Monoclinic HfVSi2O7 from first principles

The starting structure is a calculated one from the Open Quantum Materials Database.

Our DFT code relaxed the cell in HSE06, with our DFT code's soft PAW datasets, plane waves to 420 eV, Gaussian smearing of 0.02 eV, and energies, forces and stresses corrected to twice the k-points along each axis by r2SCAN's change. That geometry also served for PBEsol+SOC (VASP). A copy was also relaxed with r2SCAN (our DFT code).

Computing times, on virtual CPUs of a shared AMD EPYC server
Method | k-points | One run
HSE06 (our DFT code) | 3×3×3 | 84 s on 1 CPU
r2SCAN (our DFT code) | 5×5×6 | 2.4 min on 1 CPU
PBEsol+SOC (VASP) | 5×5×6 | not given
SCAN (VASP) | 5×5×6 | not given
HISS (our DFT code) | 3×3×3 | 1.9 min on 1 CPU
PBEsol+DMFT (w2dynamics) | 8×8×8 | not given
One run is the wall time to compute the 11-atom cell from scratch, at fixed geometry with those k-points, plus any analysis of its bands, orbitals and charges, which differs between methods. Semilocal runs correct the energies, forces and stresses of HSE06 (our DFT code) and HISS (our DFT code) for a coarse k-mesh, and a single run's time leaves them out. DMFT's k-points and times are for primitive cells, which can have fewer atoms, and one run covers its bands and all the iterations of its loop.

The HSE06 k-mesh is coarse, which can put its gap about 0.05 eV off. Bulk HfVSi2O7 was computed with parallel spins. At its relaxed geometry under PBEsol, the lower of two antiparallel starts ends within 15 meV per magnetic atom, so the true order is left open.

The crystal is monoclinic, C2 (No. 5), with a = 6.528 Å, b = 8.524 Å, c = 4.715 Å, β = 102.2°. Its sites are O 2b (0, 0.675, 1/2), 4c (0.111, 0.183, 0.282), 4c (0.223, 0.843, 0.214), 4c (0.248, 0.530, 0.215); Si 4c (0.278, 0.184, 0.592); V 2a (0, 0.373, 0); Hf 2a (0, 0.000, 0).

Property | HSE06 | r2SCAN | PBEsol+SOC
Band gap (eV) | 3.39 | 1.90 | 1.13
Formation energy (eV/atom) | −3.028 | −3.069 | n/a
Spin moment per atom (μB) | 0.27 | 0.27 | 0.27
Volume per atom (Å³) | 11.66 | 11.62 | n/a
Harmonic-mean electron mass (m_e) | n/a | 0.768 | n/a

PBEsol in our DFT code disagrees on the harmonic-mean electron mass, giving 1.560 m_e. The hybrid HISS in our DFT code disagrees on the band gap, giving 4.46 eV. Dynamical mean-field theory (PBEsol+DMFT in w2dynamics; U = 5.8 eV and J = 0.64 eV on V d; a static U of 8 eV on O p) describes the paramagnet at 600 K. Such results depend on U and J, and a gap is typically 0.6 eV off. The paramagnet is an insulator, whose states are 91% V d just below the gap and 8% just above. It has a gap of about 3.4 eV and unscreened d moments of up to 2.9 μB.

At 0 K, HSE06 finds no imaginary vibration at the zone centre.